Computed properties of CdPb2SSe2 (Cmc21)

This crystal was built from MgHg2SSe2 (Cmc21) by replacing Hg by Pb, then replacing Mg by Cd.

Method
Our DFT code relaxed the cell in r2SCAN, with our DFT code's soft PAW datasets, plane waves to 500 eV, Gaussian smearing of 0.02 eV. That geometry also served for the hybrid HSE06 (VASP). A copy was also relaxed with PBEsol (our DFT code).

Computing times, on virtual CPUs of a shared AMD EPYC server
Method | k-points | One run
r2SCAN (our DFT code) | 5×5×4 | 2.2 min on 1 CPU
PBEsol (our DFT code) | 5×5×4 | 90 s on 1 CPU
HSE06 (VASP) | 3×3×2 | not given
DD-r2SCANH (VASP) | 3×3×2 | not given
One run is the wall time to compute the 12-atom cell from scratch, at fixed geometry with those k-points, plus any analysis of its bands, orbitals and charges, which differs between methods. One run of DD-r2SCANH (VASP) leaves out the run for its permittivity.

Spin-orbit coupling is left out of the properties listed below, though the crystal holds Pb. The formation energy's elemental references include the S8 molecule.

Structure
data_CdPb2SSe2
_symmetry_space_group_name_H-M 'Cmc21'
_symmetry_Int_Tables_number 36
_cell_length_a 17.333
_cell_length_b 6.223
_cell_length_c 6.28
_cell_angle_alpha 90
_cell_angle_beta 90
_cell_angle_gamma 90
loop_
_atom_site_label
_atom_site_fract_x
_atom_site_fract_y
_atom_site_fract_z
Cd1 0 0.1829 0.5174
S1 0 0.2274 0.1076
Se1 0.3497 0.2377 0.1011
Pb1 0.1585 0.2653 0.0681

Cd has 2 S at 2.59 to 2.62 and 2 Se at 2.70 Å; Pb has 1 S at 2.77 and 5 Se at 2.94 to 3.35 Å.

Properties
Property | Method and value
Band gap (eV) | r2SCAN gives 1.29, HSE06 gives 1.62, PBEsol gives 0.64
Formation energy (eV/atom) | r2SCAN gives −0.671, PBEsol gives −0.509
Volume per atom (Å³) | r2SCAN gives 28.23, PBEsol gives 26.83
Mean static permittivity | r2SCAN gives 35.4
Bulk modulus (GPa) | PBEsol gives 39
Harmonic-mean electron mass (m_e) | r2SCAN gives 0.258, PBEsol gives 0.227

In r2SCAN the gap is indirect; the valence edge is mainly Se p and Pb s; the conduction edge is mainly Cd s and Pb p.

Stability
At 0 K, r2SCAN finds no imaginary vibration at the zone centre.